Zr3CN (R3c)

The starting structure is that of Zr3N2 (R-3c), with half of the N replaced by C in one ordered arrangement.

Method
The geometry is from PBE (Quantum ESPRESSO, 40 Ry cutoff) under symmetry constraints. Values from the machine-learned potential PET-OMat-S follow a separate relaxation.

Computing times, on virtual CPUs of a shared server
Method | k-points | One run
PBE (Quantum ESPRESSO) | 7×7×7 | 68 s on 8 CPUs
PET-OMat-S | n/a | under 1 s on 1 CPU
One run is the wall time to compute the 10-atom cell from scratch, at fixed geometry with those k-points, plus any analysis of its bands, orbitals and charges, which differs between methods.

The density of states is a broadened average over interpolated bands, and can be 20% or more from the value at the Fermi level itself. The formation energy's elemental references include diamond-cubic C.

Properties
Method | Formation energy (eV/atom) | Bulk modulus (GPa) | Density of states within 0.4 eV of E_F (states/eV per atom)
PBE | −1.064 | n/a | 0.62
PET-OMat-S | −1.097 | 176 | n/a

Stability
At 0 K, PET-OMat-S finds no imaginary vibration in a supercell of 80 atoms.

Structure
The crystal is trigonal (R3c). Its primitive cell in extended XYZ format, in Å:
10
Lattice="2.8522 1.6467 5.3148 -2.8522 1.6467 5.3148 0 -3.2934 5.3148" pbc="T T T"
C 0 0 10.535
C 0 0 2.562
N 0 0 13.378
N 0 0 5.406
Zr 1.003 1.666 9.302
Zr 0.941 -1.702 9.302
Zr -1.944 0.036 9.302
Zr 1.911 -0.055 6.645
Zr -0.908 1.683 6.645
Zr -1.003 -1.628 6.645